PbC5 (P3m1)

This crystal was built from SiC5 (P3m1; itself made from C by substitution) by replacing Si by Pb.

We optimised the atoms and lattice with plane-wave r2SCAN in VASP, keeping the symmetry. For comparison we relaxed it with PBEsol (Quantum ESPRESSO) and the machine-learned potential PET-MAD-S 1.6.

Computing times, on virtual CPUs of a shared Intel Xeon server
Method | k-points | One run
r2SCAN (VASP) | 15×15×6 | not given
r2SCAN (GPAW) | 15×15×6 | 3 min on 4 CPUs
PBEsol (Quantum ESPRESSO) | 15×15×6 | not given
rSCAN (GPAW) | 15×15×6 | 4.3 min on 2 CPUs
PET-MAD-S 1.6 | n/a | under 1 s on 1 CPU
One run is the wall time to compute the 6-atom cell from scratch, at fixed geometry with those k-points, plus any analysis of its bands, orbitals and charges, which differs between methods.

An atom moved by 0.9 Å as the cell relaxed, so its bonds may not be those that it was built with. The cell's proportions changed by 35% as it relaxed. A machine-learned potential finds that this structure, once disturbed, distorts and gains at least 872 meV per atom. The formation energy's elemental references include diamond-cubic C. The density of states is a broadened average over interpolated bands, and can be 20% or more from the value at the Fermi level itself.

data_PbC5
_symmetry_space_group_name_H-M 'P3m1'
_symmetry_Int_Tables_number 156
_cell_length_a 2.713
_cell_length_b 2.713
_cell_length_c 9.166
_cell_angle_alpha 90
_cell_angle_beta 90
_cell_angle_gamma 120
loop_
_atom_site_label
_atom_site_fract_x
_atom_site_fract_y
_atom_site_fract_z
C1 0.6667 0.3333 0.2238
C2 0.6667 0.3333 0.3826
C3 0.3333 0.6667 0.4415
C4 0.3333 0.6667 0.6115
C5 0 0 0.6604
Pb1 0 0 0.9302

Property | r2SCAN | PBEsol | PET-MAD-S 1.6
Formation energy (eV/atom) | 1.370 | 1.356 | 1.422
Volume per atom (Å³) | 9.74 | 9.51 | 9.82
Density of states at E_F (states/eV per atom) | 0.15 | 0.18 | n/a

It has no band gap in r2SCAN.

At 0 K, PET-MAD-S 1.6 finds it unstable against strain. In r2SCAN it is unstable against its elements.